Computed properties of In3Ga3Sb2As4 (Pm)

In3Ga3Sb2As4 was modelled from In3Ga3P2As4 (Pm; itself made from InAs by substitution) by replacing P by Sb.

PBEsol: plane-wave DFT (VASP), gave the structure
MACE-MPA-0: machine-learned potential, relaxed for itself

Computing times, on virtual CPUs of a shared server
Method | k-points | One run
PBEsol (VASP) | 4×8×3 | not given
MS2 (GPAW) | 4×8×3 | 17 min on 8 CPUs
MACE-MPA-0 | n/a | under 1 s on 1 CPU
One run is the wall time to compute the 12-atom cell from scratch, at fixed geometry with those k-points, plus any analysis of its bands, orbitals and charges, which differs between methods.

The density of states is a broadened average over interpolated bands, and can be 20% or more from the value at the Fermi level itself. The orbitals' densities at the program's own Fermi level add up to more than the PBEsol density of states. Two such values in three are over 10% too low, and some by half.

Property | Method and value
Formation energy (eV/atom) | PBEsol gives −0.155, MACE-MPA-0 gives −0.202
Volume per atom (Å³) | PBEsol gives 27.45, MACE-MPA-0 gives 28.78
Bulk modulus (GPa) | MACE-MPA-0 gives 48
Density of states within 0.4 eV of E_F (states/eV per atom) | PBEsol gives 0.05

It has no band gap in PBEsol, and the states at the Fermi level are mainly Sb p and As p. Local-orbital vdW-DF in the program SIESTA disagrees on the volume per atom, giving 31.01 Å³.

At 0 K, MACE-MPA-0 finds no imaginary vibration in a supercell of 24 atoms.

The crystal is monoclinic (Pm). Its primitive cell in extended XYZ format, in Å:
12
Lattice="-7.4015 0 -0.0128 0 4.2574 0 -0.018 0 -10.4545" pbc="T T T"
Sb -0.108 0 -0.156
Sb -6.157 2.129 -6.825
Ga -1.34 2.129 -1.074
Ga -6.182 2.129 -4.194
Ga -2.482 0 -4.323
As -3.565 2.129 -0.039
As -4.915 0 -3.556
As -1.28 2.129 -3.545
As -2.503 0 -6.793
In -4.823 0 -0.928
In -0.142 0 -7.83
In -3.592 2.129 -7.848